Relaxed structures: Sc2BiSe

One point defect at a time was put into Sc2BiSe: Sc vacancy (site 2 of 2); Se vacancy. The perfect cell has 28 atoms. Its lattice was held, and the atoms relaxed.

A neutral Sc vacancy (site 2 of 2) in Sc2BiSe (R3m), 28-atom cell, relaxed in r2SCAN (VASP):
{"group": "R3", "cell": {"a": 10.495, "c": 20.965}, "sites": [["Bi", "3a", 0, 0, 0.569], ["Bi", "9b", 0.0471, 0.2339, 0.2346], ["Bi", "9b", 0.1416, 0.7152, 0.5696], ["Sc", "3a", 0, 0, 0.1449], ["Sc", "9b", 0.0459, 0.2431, 0.9925], ["Sc", "9b", 0.0496, 0.2405, 0.8123], ["Sc", "9b", 0.1467, 0.7196, 0.3271], ["Sc", "9b", 0.147, 0.7199, 0.1444], ["Se", "3a", 0, 0, 0.7403], ["Se", "9b", 0.0509, 0.2442, 0.4075], ["Se", "9b", 0.1401, 0.7114, 0.7379]]}

A neutral Sc vacancy (site 2 of 2) in Sc2BiSe (R3m), 28-atom cell, relaxed in PBEsol (VASP):
{"group": "R3", "cell": {"a": 10.296, "c": 20.884}, "sites": [["Bi", "3a", 0, 0, 0.7118], ["Bi", "9b", 0.0456, 0.2292, 0.3786], ["Bi", "9b", 0.143, 0.7175, 0.7124], ["Sc", "3a", 0, 0, 0.2819], ["Sc", "9b", 0.0468, 0.2407, 0.139], ["Sc", "9b", 0.0515, 0.2408, 0.9528], ["Sc", "9b", 0.1452, 0.7183, 0.2853], ["Sc", "9b", 0.1471, 0.7188, 0.4729], ["Se", "3a", 0, 0, 0.8834], ["Se", "9b", 0.0494, 0.2409, 0.5495], ["Se", "9b", 0.1394, 0.7122, 0.88]]}

A neutral Se vacancy in Sc2BiSe (R3m), 28-atom cell, relaxed in r2SCAN (VASP):
{"group": "R3", "cell": {"a": 10.495, "c": 20.965}, "sites": [["Bi", "3a", 0, 0, 0.0014], ["Bi", "9b", 0.0457, 0.2362, 0.6639], ["Bi", "9b", 0.1453, 0.7133, 0.9963], ["Sc", "3a", 0, 0, 0.5708], ["Sc", "3a", 0, 0, 0.758], ["Sc", "9b", 0.047, 0.2362, 0.4241], ["Sc", "9b", 0.0481, 0.2411, 0.2387], ["Sc", "9b", 0.1389, 0.7143, 0.7552], ["Sc", "9b", 0.1427, 0.7134, 0.5737], ["Se", "9b", 0.0472, 0.2382, 0.8349], ["Se", "9b", 0.1409, 0.7143, 0.1679]]}

A neutral Se vacancy in Sc2BiSe (R3m), 28-atom cell, relaxed in PBEsol (VASP):
{"group": "R3", "cell": {"a": 10.296, "c": 20.884}, "sites": [["Bi", "3a", 0, 0, 0.5707], ["Bi", "9b", 0.0456, 0.2367, 0.2354], ["Bi", "9b", 0.1448, 0.7135, 0.5685], ["Sc", "3a", 0, 0, 0.141], ["Sc", "3a", 0, 0, 0.3312], ["Sc", "9b", 0.0472, 0.2372, 0.9976], ["Sc", "9b", 0.0479, 0.2398, 0.8086], ["Sc", "9b", 0.1419, 0.7142, 0.329], ["Sc", "9b", 0.1419, 0.7128, 0.1429], ["Se", "9b", 0.0478, 0.2389, 0.4057], ["Se", "9b", 0.1413, 0.715, 0.7389]]}
